Ta3FeAl2B (Fd-3m)

The starting structure is that of Ta3CoAl2C (Fd-3m), with Co replaced by Fe, and C replaced by B.

Method
VASP relaxed the atoms and the lattice in PBE, with PBE PAW potentials (B, Al, Fe_pv, Ta_pv), a 520 eV cutoff, Gaussian smearing of 0.1 eV and 4×4×4 k-points along the computed cell's own vectors. The spins are collinear and spin–orbit coupling is left out, so no moment has an orbital part. An atom's moment is the part within a sphere round it, so the atoms' moments needn't add up to the cell's.

Computing times, on virtual CPUs of a shared server
Method | k-points | Work | Runs | Total CPU time
PBE (VASP) | 4×4×4 | 1 cell of 28 atoms, relaxed | 4 | 3.7 h
A total includes any relaxation, mostly from another method's geometry, and further runs for band edges, spin states, other properties or references, whose cells and meshes can differ.

The PBE formation energy is against the pure elements, each relaxed by the same method, and has no fitted corrections. In a test on known compounds, such values lay typically 0.05 eV per atom from measured enthalpies, and over 0.18 in one case of ten. It doesn't show whether the crystal is stable against other compounds.

Structure
The crystal is cubic, Fd-3m (No. 227, origin choice 1), with a = 11.700 Å. These and the sites are of the conventional cell, and the computed one has 28 atoms.

Element | Site | Position | Spin moment in PBE (μB)
B | 16d | 0.1250, 0.1250, 0.6250 | 0.00
Al | 32e | 0.1675, 0.1675, 0.3325 | 0.00
Fe | 16c | 0.1250, 0.1250, 0.1250 | 0.00
Ta | 48f | 0, 0, 0.2997 | 0.00

Results
Net spin moment of the 28-atom cell: PBE gives 0.00 μB
Formation energy: PBE gives −0.490 eV/atom
Volume: PBE gives 14.30 Å³ per atom

In PBE the state given has no atom with a moment of 0.1 μB or more, and no gap or one of under 0.1 eV. Its spins started with sizes of 3 μB on Fe. The crystal was first relaxed from a start with parallel spins, and two other patterns of signs were then tried at that geometry. Both ended with much the same moments as the first. An order that wasn't tried may lie lower. The relaxation kept the symmetry of the atoms and their starting spins. Any distortions of under 0.02 Å were then averaged out.